Relaxed structures: Ba2ScTaO6

In Ba2ScTaO6, a fraction x of the Ta atoms was replaced by Nb. Every composition used one cell of 20 atoms with 2 of these sites, and the atoms and the lattice relaxed.

Ba2ScNbO6 (P4/mmm), relaxed in LDA (GPAW):
{"group": "P4/mmm", "cell": {"a": 4.051, "c": 8.162}, "sites": [["Ba", "2h", 0.5, 0.5, 0.231], ["Nb", "1b", 0, 0, 0.5], ["O", "2e", 0, 0.5, 0.5], ["O", "2f", 0, 0.5, 0], ["O", "2g", 0, 0, 0.2652], ["Sc", "1a", 0, 0, 0]]}
